Computed properties of FeNi5W2 (I4/mmm)

This crystal was derived from Fe (Fm-3m) by replacing 25% of the Fe by W in an ordered pattern, then replacing 83.3% of the Fe by Ni in an ordered pattern.

VASP relaxed the cell in PBEsol, with PBE PAW potentials (Fe, Ni, W_sv), a 450 eV cutoff, Gaussian smearing of 0.1 eV. That geometry also served for the hybrid HSE06 (our DFT code). A copy was also relaxed with the machine-learned potential MACE-MPA-0.

Computing times, on virtual CPUs of a shared Intel Xeon server
Method | k-points | One run
PBEsol (VASP) | 10×10×10 | not given
TM (VASP) | 10×10×10 | not given
r2SCAN (our DFT code) | 10×10×10 | 2.6 min on 2 CPUs
HSE06 (our DFT code) | 8×8×8 | 7.1 min on 12 CPUs
MACE-MPA-0 | n/a | under 1 s on 1 CPU
One run is the wall time to compute the 8-atom cell from scratch, at fixed geometry with those k-points, plus any analysis of its bands, orbitals and charges, which differs between methods.

The properties listed below are for a state with no moment on Fe or Ni. HSE06 tends to make a metal's bands too wide and its moments too large, so a GGA is often nearer to measurement. The density of states is a broadened average over interpolated bands, and can be 20% or more from the value at the Fermi level itself.

Formation energy (eV/atom): PBEsol gives 0.024, MACE-MPA-0 gives 0.047
Volume per atom (Å³): PBEsol gives 11.52, MACE-MPA-0 gives 11.93
Bulk modulus (GPa): PBEsol gives 277, MACE-MPA-0 gives 232
Density of states within 0.4 eV of E_F (states/eV per atom): PBEsol gives 1.15, HSE06 gives 0.89
Shear modulus (GPa): PBEsol gives 94, MACE-MPA-0 gives 91
Debye temperature from elasticity (K): PBEsol gives 400, MACE-MPA-0 gives 393

It has no band gap in PBEsol, and the states at the Fermi level are mainly Ni d and W d. It has none in HSE06 either. r2SCAN in our DFT code disagrees on the formation energy, giving 0.170 eV/atom.

At 0 K, PBEsol in our DFT code finds no imaginary vibration at the zone centre. In PBEsol it is unstable against its elements.

{"space_group": "I4/mmm (No. 139)", "abc_angstrom": [4.988, 4.988, 7.41], "angles": [90, 90, 90], "sites": [["W", "4c", 0, 0.5, 0], ["Ni", "8f", 0.25, 0.25, 0.25], ["Ni", "2b", 0, 0, 0.5], ["Fe", "2a", 0, 0, 0]]}